Relaxed structures: K2RuMoO6

In K2RuMoO6, one Ru atom in 4 was replaced by Ga, In or Bi. All runs used one cell of 40 atoms, in which the atoms and the lattice relaxed.

Ga substituting for Ru in K2RuMoO6 (P4/mmm), 1 in 4, relaxed in PBE:
{"group": "I4/mmm", "cell": {"a": 7.856, "c": 15.794}, "sites": [["Ga", "2b", 0, 0, 0.5], ["K", "16m", 0.2483, 0.2483, 0.3788], ["Mo", "4d", 0, 0.5, 0.25], ["Mo", "4e", 0, 0, 0.2497], ["O", "4e", 0, 0, 0.1275], ["O", "4e", 0, 0, 0.3669], ["O", "8g", 0, 0.5, 0.1293], ["O", "8i", 0, 0.252, 0], ["O", "8j", 0, 0.2528, 0.5], ["O", "16n", 0, 0.2504, 0.2487], ["Ru", "2a", 0, 0, 0], ["Ru", "4c", 0, 0.5, 0]]}

In substituting for Ru in K2RuMoO6 (P4/mmm), 1 in 4, relaxed in PBE:
{"group": "C2/m", "cell": {"a": 11.306, "b": 11.306, "c": 9.741, "beta": 125.41}, "sites": [["In", "2c", 0, 0, 0.5], ["K", "4i", 0.1296, 0.5, 0.2599], ["K", "4i", 0.1299, 0, 0.2608], ["K", "8j", 0.1208, 0.2498, 0.7416], ["Mo", "4g", 0, 0.2635, 0], ["Mo", "4i", 0.2386, 0, 0.0068], ["O", "4i", 0.1263, 0.5, 0.7543], ["O", "4i", 0.1444, 0, 0.7777], ["O", "8j", 0.1197, 0.3718, 0.9943], ["O", "8j", 0.1202, 0.2486, 0.2388], ["O", "8j", 0.1259, 0.3739, 0.4999], ["O", "8j", 0.1289, 0.1226, 0.0049], ["O", "8j", 0.131, 0.1314, 0.4993], ["Ru", "2d", 0, 0.5, 0.5], ["Ru", "4f", 0.25, 0.25, 0.5]]}
